Relaxed structures: Ge13Si

One point defect at a time was put into Ge13Si: Ge vacancy (site 2 of 13); Ge vacancy (site 4 of 13); Ge vacancy (site 10 of 13). The perfect cell has 42 atoms. Its lattice was held, and the atoms relaxed.

A neutral Ge vacancy (site 2 of 13) in Ge13Si (R3m), 42-atom cell, relaxed in r2SCAN:
41
Lattice="6 -3.4641 0 6 3.4641 0 -2 1.1547 22.8428" pbc="T T T"
Ge 0.016 -0.009 2.3
Ge 3.962 -0.012 2.287
Ge 7.991 0.039 2.287
Ge 3.994 -2.306 3.162
Ge 1.992 1.168 3.159
Ge 5.984 1.155 3.159
Ge 4.002 -2.311 5.642
Ge 1.995 1.17 5.64
Ge 5.984 1.151 5.64
Ge 1.993 -1.151 6.481
Ge 5.994 -1.153 6.506
Ge 3.996 2.313 6.506
Ge 1.997 -1.153 8.965
Ge 5.998 -1.155 8.98
Ge 3.999 2.311 8.98
Ge 0 0 9.835
Ge 3.997 -0.001 9.823
Ge 7.999 0.003 9.823
Ge 0.004 -0.002 12.314
Ge 4.002 -0.003 12.298
Ge 8.003 0 12.298
Ge 3.998 -2.308 13.153
Ge 6.003 1.145 13.154
Ge 2.01 1.157 13.154
Si 4 -2.309 15.579
Si 6.007 1.139 15.58
Si 2.017 1.156 15.58
Ge 6.008 -1.185 16.365
Ge 1.987 -1.147 16.358
Ge 4.03 2.318 16.365
Ge 6.011 -1.192 18.861
Ge 1.988 -1.148 18.85
Ge 4.038 2.318 18.861
Ge 4.009 -0.007 19.624
Ge 8.011 -0.004 19.624
Ge 0.018 -0.011 19.857
Ge 3.994 0.001 22.072
Ge 7.997 0.005 22.072
Ge -1.754 1.013 22.646
Ge 1.733 1.009 22.623
Ge 5.993 1.459 22.623

A neutral Ge vacancy (site 2 of 13) in Ge13Si (R3m), 42-atom cell, relaxed in PBEsol:
41
Lattice="6.0003 -3.4643 0 6.0003 3.4643 0 -2.0001 1.1548 22.8288" pbc="T T T"
Ge 0.018 -0.01 2.263
Ge 3.964 -0.012 2.252
Ge 7.993 0.037 2.252
Ge 3.996 -2.307 3.138
Ge 1.993 1.167 3.137
Ge 5.986 1.155 3.137
Ge 4.006 -2.313 5.621
Ge 5.985 1.148 5.619
Ge 1.998 1.172 5.619
Ge 1.994 -1.151 6.461
Ge 5.997 -1.154 6.492
Ge 3.998 2.312 6.492
Ge 1.998 -1.154 8.949
Ge 6 -1.157 8.969
Ge 4.001 2.311 8.969
Ge 0.002 -0.001 9.827
Ge 3.997 -0.002 9.814
Ge 8 0.003 9.814
Ge 0.006 -0.003 12.31
Ge 4.002 -0.003 12.291
Ge 8.004 0 12.291
Ge 3.999 -2.309 13.154
Ge 6.003 1.144 13.155
Ge 2.011 1.158 13.155
Si 3.998 -2.308 15.579
Si 6.007 1.138 15.58
Si 2.018 1.158 15.58
Ge 6.007 -1.187 16.372
Ge 1.985 -1.146 16.365
Ge 4.031 2.319 16.372
Ge 6.009 -1.225 18.867
Ge 1.954 -1.128 18.857
Ge 4.066 2.337 18.867
Ge 4.007 -0.004 19.622
Ge 8.007 -0.004 19.622
Ge 0.014 -0.008 20.02
Ge 3.993 0.003 22.08
Ge 7.994 0.004 22.08
Ge -1.686 0.973 22.59
Ge 1.664 0.972 22.571
Ge 5.991 1.537 22.571

A neutral Ge vacancy (site 4 of 13) in Ge13Si (R3m), 42-atom cell, relaxed in r2SCAN:
41
Lattice="6 -3.4641 0 6 3.4641 0 -2 1.1547 22.8428" pbc="T T T"
Ge 0.004 -0.002 2.372
Ge 3.997 0.014 2.371
Ge 7.987 -0.004 2.371
Ge 3.995 -2.307 3.208
Ge 1.996 1.156 3.232
Ge 5.997 1.158 3.232
Ge 3.998 -2.308 5.689
Ge 1.998 1.154 5.704
Ge 6 1.156 5.704
Ge 5.997 -1.156 6.545
Ge 3.999 2.312 6.545
Ge 2.001 -1.155 6.555
Ge 2.003 -1.157 9.033
Ge 6.002 -1.157 9.018
Ge 4.003 2.309 9.018
Ge -0.002 0.001 9.868
Ge 4.008 0.002 9.869
Ge 8.002 -0.008 9.869
Ge -0.003 0.001 12.343
Ge 4.015 0.003 12.344
Ge 8.005 -0.014 12.344
Ge 3.987 -2.302 13.185
Ge 2.006 1.127 13.189
Ge 6.027 1.163 13.189
Si 4.007 -2.313 15.611
Si 2.009 1.144 15.619
Si 6.014 1.153 15.619
Ge 2.013 -1.162 16.444
Ge 6.007 -1.16 16.353
Ge 4.008 2.306 16.353
Ge 5.996 -1.153 18.816
Ge 3.997 2.313 18.816
Ge 3.725 -0.153 19.367
Ge 0.254 -0.147 19.386
Ge 7.995 0.315 19.367
Ge 0.016 -0.009 21.878
Ge 3.966 -0.011 21.867
Ge 7.993 0.035 21.867
Ge 3.995 -2.307 22.738
Ge 1.994 1.166 22.735
Ge 5.987 1.155 22.735

A neutral Ge vacancy (site 4 of 13) in Ge13Si (R3m), 42-atom cell, relaxed in PBEsol:
41
Lattice="6.0003 -3.4643 0 6.0003 3.4643 0 -2.0001 1.1548 22.8288" pbc="T T T"
Ge 3.999 0.016 2.349
Ge 7.986 -0.007 2.349
Ge 0.007 -0.004 2.352
Ge 3.995 -2.307 3.188
Ge 1.997 1.155 3.219
Ge 5.999 1.157 3.219
Ge 3.998 -2.308 5.674
Ge 1.999 1.153 5.695
Ge 6.001 1.156 5.695
Ge 5.997 -1.156 6.538
Ge 4 2.313 6.538
Ge 2.002 -1.156 6.551
Ge 2.005 -1.157 9.033
Ge 6.002 -1.158 9.015
Ge 4.003 2.31 9.015
Ge -0.002 0.001 9.874
Ge 4.01 0.003 9.876
Ge 8.003 -0.01 9.876
Ge -0.004 0.002 12.352
Ge 4.019 0.004 12.353
Ge 8.007 -0.018 12.353
Ge 3.984 -2.3 13.205
Ge 2.007 1.123 13.21
Ge 6.032 1.165 13.21
Si 3.992 -2.305 15.63
Si 2.008 1.128 15.638
Si 6.027 1.161 15.638
Ge 6.007 -1.159 16.354
Ge 4.007 2.306 16.354
Ge 2.012 -1.162 16.553
Ge 5.997 -1.148 18.824
Ge 3.993 2.309 18.824
Ge 0.315 -0.182 19.33
Ge 3.654 -0.197 19.309
Ge 7.998 0.399 19.309
Ge 0.017 -0.01 21.827
Ge 3.967 -0.012 21.815
Ge 7.995 0.035 21.815
Ge 3.996 -2.307 22.7
Ge 1.995 1.166 22.696
Ge 5.988 1.154 22.696

A neutral Ge vacancy (site 10 of 13) in Ge13Si (R3m), 42-atom cell, relaxed in r2SCAN:
41
Lattice="6 -3.4641 0 6 3.4641 0 -2 1.1547 22.8428" pbc="T T T"
Ge 0.014 0.005 0.063
Ge 4.003 -0.014 0.063
Ge 7.996 0.003 0.062
Ge 0.013 0.001 2.545
Ge 4.006 -0.012 2.545
Ge 8.002 -0.001 2.542
Ge 10.006 1.118 3.416
Ge 2.035 1.168 3.416
Ge 5.98 1.166 3.407
Ge 10.004 0.852 5.922
Ge 2.265 1.303 5.922
Ge 5.752 1.298 5.904
Ge 6.004 -1.155 6.474
Ge 8.002 2.307 6.474
Ge 3.987 2.317 8.689
Ge 5.994 -1.15 8.924
Ge 7.993 2.313 8.924
Ge 3.992 0.035 9.687
Ge 8.015 -0.009 9.695
Ge 5.966 3.453 9.687
Ge 3.995 0.031 12.174
Ge 8.017 -0.01 12.178
Ge 5.971 3.453 12.174
Ge 3.995 -2.293 13.022
Ge 1.984 1.151 13.022
Ge 6.005 1.152 13.023
Si 3.998 -2.301 15.446
Si 1.992 1.152 15.446
Si 6.003 1.153 15.448
Ge 5.999 -1.153 16.241
Ge 3.998 2.311 16.225
Ge 7.998 2.309 16.241
Ge 6.003 -1.154 18.724
Ge 3.999 2.31 18.713
Ge 8.001 2.306 18.724
Ge 4.002 0.001 19.567
Ge 8.002 -0.001 19.582
Ge 6 3.462 19.567
Ge 4.004 -0.001 22.041
Ge 6.002 3.461 22.041
Ge 8.004 -0.003 22.065

A neutral Ge vacancy (site 10 of 13) in Ge13Si (R3m), 42-atom cell, relaxed in PBEsol:
41
Lattice="6.0003 -3.4643 0 6.0003 3.4643 0 -2.0001 1.1548 22.8288" pbc="T T T"
Ge 0.015 0.007 0.081
Ge 4.002 -0.016 0.081
Ge 7.994 0.004 0.079
Ge 0.014 0 2.564
Ge 4.007 -0.012 2.564
Ge 8.004 -0.002 2.562
Ge 10.007 1.118 3.448
Ge 2.035 1.167 3.448
Ge 5.981 1.166 3.438
Ge 5.684 1.337 5.94
Ge 10.009 0.772 5.958
Ge 2.336 1.339 5.958
Ge 6.006 -1.157 6.448
Ge 8.006 2.306 6.448
Ge 3.987 2.317 8.509
Ge 1.994 -1.151 8.907
Ge 5.994 -1.151 8.907
Ge 8.047 -0.027 9.67
Ge 3.992 0.07 9.66
Ge 5.936 3.436 9.66
Ge 3.994 0.035 12.144
Ge 5.967 3.453 12.144
Ge 8.019 -0.011 12.151
Ge 3.994 -2.29 13.009
Ge 1.98 1.15 13.009
Ge 6.005 1.152 13.009
Si 3.998 -2.3 15.434
Si 1.991 1.151 15.434
Si 6.003 1.153 15.435
Ge 5.999 -1.152 16.23
Ge 3.996 2.312 16.211
Ge 7.998 2.309 16.23
Ge 6.003 -1.153 18.716
Ge 3.998 2.311 18.703
Ge 8.001 2.306 18.716
Ge 4.001 0.002 19.56
Ge 8.002 -0.001 19.58
Ge 5.999 3.463 19.56
Ge 4.003 0 22.037
Ge 6.002 3.462 22.037
Ge 8.006 -0.003 22.068
